Relaxed structures: ScCuS2

In ScCuS2, every Sc atom was replaced by Al, Ga, Y or In. Each began in the structure of ScCuS2, and the atoms and the lattice relaxed within its symmetry.

ScCuS2 (R-3m), relaxed in LDA (VASP):
{"group": "R-3m", "cell": {"a": 3.7, "c": 20.749}, "sites": [["Cu", "3a", 0, 0, 0], ["S", "6c", 0, 0, 0.1007], ["Sc", "3b", 0, 0, 0.5]]}

AlCuS2 (R-3m), relaxed in HSE06 (VASP):
{"group": "R-3m", "cell": {"a": 3.539, "c": 20.561}, "sites": [["Al", "3b", 0, 0, 0.5], ["Cu", "3a", 0, 0, 0], ["S", "6c", 0, 0, 0.1046]]}

AlCuS2 (R-3m), relaxed in PBEsol (GPAW):
{"group": "R-3m", "cell": {"a": 3.523, "c": 20.478}, "sites": [["Al", "3b", 0, 0, 0.5], ["Cu", "3a", 0, 0, 0], ["S", "6c", 0, 0, 0.104]]}

GaCuS2 (R-3m), relaxed in HSE06 (VASP):
{"group": "R-3m", "cell": {"a": 3.604, "c": 20.649}, "sites": [["Cu", "3a", 0, 0, 0], ["Ga", "3b", 0, 0, 0.5], ["S", "6c", 0, 0, 0.1039]]}

GaCuS2 (R-3m), relaxed in PBEsol (GPAW):
{"group": "R-3m", "cell": {"a": 3.593, "c": 20.574}, "sites": [["Cu", "3a", 0, 0, 0], ["Ga", "3b", 0, 0, 0.5], ["S", "6c", 0, 0, 0.1031]]}

YCuS2 (R-3m), relaxed in HSE06 (VASP):
{"group": "R-3m", "cell": {"a": 4.086, "c": 21.204}, "sites": [["Cu", "3a", 0, 0, 0], ["S", "6c", 0, 0, 0.1009], ["Y", "3b", 0, 0, 0.5]]}

YCuS2 (R-3m), relaxed in PBEsol (GPAW):
{"group": "R-3m", "cell": {"a": 4.038, "c": 21.038}, "sites": [["Cu", "3a", 0, 0, 0], ["S", "6c", 0, 0, 0.1004], ["Y", "3b", 0, 0, 0.5]]}

InCuS2 (R-3m), relaxed in HSE06 (VASP):
{"group": "R-3m", "cell": {"a": 3.877, "c": 21.065}, "sites": [["Cu", "3a", 0, 0, 0], ["In", "3b", 0, 0, 0.5], ["S", "6c", 0, 0, 0.1016]]}

InCuS2 (R-3m), relaxed in PBEsol (GPAW):
{"group": "R-3m", "cell": {"a": 3.853, "c": 20.936}, "sites": [["Cu", "3a", 0, 0, 0], ["In", "3b", 0, 0, 0.5], ["S", "6c", 0, 0, 0.101]]}

InCuS2 (R-3m), relaxed in r2SCAN (VASP):
{"group": "R-3m", "cell": {"a": 3.874, "c": 21.018}, "sites": [["Cu", "3a", 0, 0, 0], ["In", "3b", 0, 0, 0.5], ["S", "6c", 0, 0, 0.1008]]}

InCuS2 (R-3m), relaxed in LDA (VASP):
{"group": "R-3m", "cell": {"a": 3.821, "c": 20.748}, "sites": [["Cu", "3a", 0, 0, 0], ["In", "3b", 0, 0, 0.5], ["S", "6c", 0, 0, 0.1006]]}

AlCuS2 (R-3m), held on the lattice of ScCuS2, relaxed in HSE06 (VASP):
{"group": "R-3m", "cell": {"a": 3.804, "c": 21.031}, "sites": [["Al", "3b", 0, 0, 0.5], ["Cu", "3a", 0, 0, 0], ["S", "6c", 0, 0, 0.1062]]}

AlCuS2 (R-3m), held on the lattice of ScCuS2, relaxed in PBEsol (GPAW):
{"group": "R-3m", "cell": {"a": 3.743, "c": 20.922}, "sites": [["Al", "3b", 0, 0, 0.5], ["Cu", "3a", 0, 0, 0], ["S", "6c", 0, 0, 0.105]]}

AlCuS2 (R-3m), held on the lattice of ScCuS2, relaxed in r2SCAN (VASP):
{"group": "R-3m", "cell": {"a": 3.795, "c": 20.969}, "sites": [["Al", "3b", 0, 0, 0.5], ["Cu", "3a", 0, 0, 0], ["S", "6c", 0, 0, 0.1053]]}
